Computed properties of Hf3VNi4 (P4/mmm)

Hf3VNi4 was derived from Hf3TaFe4 (P4/mmm) by replacing Ta by V, then replacing Fe by Ni.

Method
The geometry is from PBEsol (VASP, 500 eV cutoff) under symmetry constraints. Single-point runs followed with the hybrid HSE06 (our DFT code).

Computing times, on virtual CPUs of a shared AMD EPYC server
Method | k-points | One run
PBEsol (VASP) | 13×13×3 | not given
r2SCAN (our DFT code) | 13×13×3 | 85 s on 1 CPU
HSE06 (our DFT code) | 11×11×3 | 70 s on 16 CPUs
HSEsol (our DFT code) | 11×11×3 | 68 s on 16 CPUs
PBEsol+DMFT (w2dynamics) | 12×12×4 | not given
One run is the wall time to compute the 8-atom cell from scratch, at fixed geometry with those k-points, plus any analysis of its bands, orbitals and charges, which differs between methods. DMFT's k-points and times are for primitive cells, which can have fewer atoms, and one run covers its bands and all the iterations of its loop.

A machine-learned potential finds that this structure, once disturbed, distorts and gains at least 98 meV per atom. The anisotropy is the energy with the spins across an axis, as a mean over such directions, less that with them along it. Here that axis is the crystal's main axis of symmetry. It is the spin-orbit part alone, with no dipolar or shape energy, for a perfectly ordered crystal at 0 K, from the magnetic force theorem on a finer k-mesh than the one listed (in the first method, 21×21×6). In tests on 17 metals, PBEsol gave the measured sign for 16, but came within a factor of two for only 10. HSE06 tends to make a metal's bands too wide and its moments too large, so a GGA is often nearer to measurement. Bulk Hf3VNi4 was computed with parallel spins. At its relaxed geometry under PBEsol, one antiparallel start ends about 35 meV per magnetic atom higher, and no other order was tried.

Structure
The crystal is tetragonal (P4/mmm). Its primitive cell in POSCAR format:
Hf3VNi4
1.0
3.1191 0 0
0 3.1191 0
0 0 11.9435
Ni Hf V
4 3 1
Direct
0.5 0.5 0.135
0.5 0.5 0.865
0.5 0.5 0.3934
0.5 0.5 0.6066
0 0 0
0 0 0.2642
0 0 0.7358
0 0 0.5

Properties
Formation energy (eV/atom): PBEsol gives −0.307
Spin moment per atom (μB): PBEsol gives 0.21, HSE06 gives 0.44
Volume per atom (Å³): PBEsol gives 14.52
Magnetocrystalline anisotropy (positive for an easy axis), in meV/atom: PBEsol gives −0.003

It has no band gap in PBEsol, and the states at the Fermi level are mainly Ni d, V d and Hf d. It has none in HSE06 or HSEsol either. With levels on about a quarter more k-points along each axis than its usual fine mesh, PBEsol gives a magnetocrystalline anisotropy (positive for an easy axis) of 0.009 meV/atom. All-electron LDA in the program FLEUR disagrees on the spin moment per atom, giving 0.00 μB. LDA in our DFT code disagrees on the spin moment per atom, giving 0.00 μB. Dynamical mean-field theory (PBEsol+DMFT in w2dynamics; U = 8.5 eV and J = 0.93 eV on Ni d; U = 4.9 eV and J = 0.64 eV on V d) describes the paramagnet at 600 K. Such results depend on U and J. The paramagnet is a metal whose quasiparticles are damped, so its mass enhancement is rough. It has a mass enhancement of 1.8 and unscreened d moments of up to 1.4 μB.

Stability
At 0 K, PBEsol in our DFT code finds no imaginary vibration at the zone centre, though the machine-learned potential MACE-MPA-0 finds it unstable, with imaginary vibration in a supercell of 32 atoms (down to 123i cm⁻¹).